MnRuCoAl (F-43m)

This crystal was built from MnRuNiAl (F-43m) by replacing Ni by Co.

How was it computed?
PBEsol: plane-wave DFT (our DFT code), gave the structure
HSE06: hybrid DFT (our DFT code), relaxed for itself
PET-OMat-S: machine-learned potential, relaxed for itself
r2SCAN: meta-GGA DFT (our DFT code), relaxed for itself

Computing times, on virtual CPUs of a shared AMD EPYC server
Method | k-points | One run
PBEsol (our DFT code) | 10×10×10 | 24 s on 1 CPU
r2SCAN (our DFT code) | 10×10×10 | 24 s on 1 CPU
mBEEF (VASP) | 10×10×10 | not given
r2SCAN+SOC (VASP) | 10×10×10 | not given
HSE06 (our DFT code) | 8×8×8 | 34 s on 4 CPUs
RPA@PBEsol (VASP) | n/a | not given
PET-OMat-S | n/a | under 1 s on 1 CPU
PBEsol+DMFT (w2dynamics) | 18×18×18 | not given
One run is the wall time to compute the 4-atom cell from scratch, at fixed geometry with those k-points, plus any analysis of its bands, orbitals and charges, which differs between methods. The RPA's time for a cell covers about twenty starts of its program, on the primitive cell and several k-meshes, which count as one run. DMFT's k-points and times are for primitive cells, which can have fewer atoms, and one run covers its bands and all the iterations of its loop.

The formation energy's elemental references include antiferromagnetic fcc Mn. HSE06 tends to make a metal's bands too wide and its moments too large, so a GGA is often nearer to measurement. The density of states is a broadened average over interpolated bands, and can be 20% or more from the value at the Fermi level itself. Bulk MnRuCoAl was computed with parallel spins. At its relaxed geometry under PBEsol, one antiparallel start ends within 15 meV per magnetic atom, so the true order is left open.

Where are the atoms?
The crystal is cubic (F-43m). Its primitive cell in POSCAR format:
MnRuCoAl
1.0
0 2.8896 2.8896
2.8896 0 2.8896
2.8896 2.8896 0
Al Mn Co Ru
1 1 1 1
Direct
0.5 0.5 0.5
0 0 0
0.75 0.75 0.75
0.25 0.25 0.25

What is known of its stability?
At 0 K, PBEsol finds no imaginary vibration at the zone centre. The RPA's numerical error is about 5 meV per atom in a crystal with a clear gap and 15 in one without (40 in a magnetic metal), or at times three times that, so it doesn't resolve smaller differences. Its formation energies count from magnetic elements whose own energies can be 0.1 to 0.2 eV per atom off. In RPA@PBEsol (VASP), at the PBEsol geometry and so with some strain energy, this crystal's formation energy from the elements is −0.303 eV/atom.

What does the calculation predict?
Formation energy (eV/atom): PBEsol gives −0.302, PET-OMat-S gives −0.353, r2SCAN gives −0.363
Spin moment per atom (μB): PBEsol gives 0.75, HSE06 gives 1.43, r2SCAN gives 0.77
Volume per atom (Å³): PBEsol gives 12.06, PET-OMat-S gives 12.44, r2SCAN gives 12.34
Bulk modulus (GPa): PBEsol gives 225, PET-OMat-S gives 212, r2SCAN gives 201
Density of states at E_F (states/eV per atom): PBEsol gives 0.92, HSE06 gives 0.53, r2SCAN gives 0.95
Shear modulus (GPa): PBEsol gives 90, PET-OMat-S gives 109, r2SCAN gives 92

It has no band gap in PBEsol, and the states at the Fermi level are mainly Ru d, Mn d and Co d. It has none in HSE06 either. Dynamical mean-field theory (PBEsol+DMFT in w2dynamics; U = 7.3 eV and J = 0.88 eV on Co d; U = 6 eV and J = 0.76 eV on Mn d; U = 4.7 eV and J = 0.62 eV on Ru d) describes the paramagnet at 600 K. Such results depend on U and J. The paramagnet is a bad metal, in which d electrons of Mn scatter too strongly to form quasiparticles, so it has no mass enhancement. It has unscreened d moments of up to 3.0 μB.